Relaxed structures: HfIrCo4

In HfIrCo4, every Hf atom was replaced by Sc or Mn. Each began in the structure of HfIrCo4, and the atoms and the lattice relaxed within its symmetry.

HfIrCo4 (F-43m), spin-polarized, relaxed in PBEsol:
{"group": "F-43m", "cell": {"a": 6.671}, "sites": [["Co", "16e", 0.1243, 0.1243, 0.6243], ["Hf", "4a", 0, 0, 0], ["Ir", "4c", 0.25, 0.25, 0.25]]}

HfIrCo4 (F-43m), spin-polarized, relaxed in HSE06:
{"group": "F-43m", "cell": {"a": 6.812}, "sites": [["Co", "16e", 0.1286, 0.1286, 0.6286], ["Hf", "4a", 0, 0, 0], ["Ir", "4c", 0.25, 0.25, 0.25]]}

ScIrCo4 (F-43m), spin-polarized, relaxed in PBEsol:
{"group": "F-43m", "cell": {"a": 6.664}, "sites": [["Co", "16e", 0.1249, 0.1249, 0.6249], ["Ir", "4c", 0.25, 0.25, 0.25], ["Sc", "4a", 0, 0, 0]]}

ScIrCo4 (F-43m), spin-polarized, relaxed in HSE06:
{"group": "F-43m", "cell": {"a": 6.794}, "sites": [["Co", "16e", 0.128, 0.128, 0.628], ["Ir", "4c", 0.25, 0.25, 0.25], ["Sc", "4a", 0, 0, 0]]}

MnIrCo4 (F-43m), spin-polarized, relaxed in PBEsol:
{"group": "F-43m", "cell": {"a": 6.539}, "sites": [["Co", "16e", 0.1256, 0.1256, 0.6256], ["Ir", "4c", 0.25, 0.25, 0.25], ["Mn", "4a", 0, 0, 0]]}

MnIrCo4 (F-43m), spin-polarized, relaxed in HSE06:
{"group": "F-43m", "cell": {"a": 6.673}, "sites": [["Co", "16e", 0.1269, 0.1269, 0.6269], ["Ir", "4c", 0.25, 0.25, 0.25], ["Mn", "4a", 0, 0, 0]]}
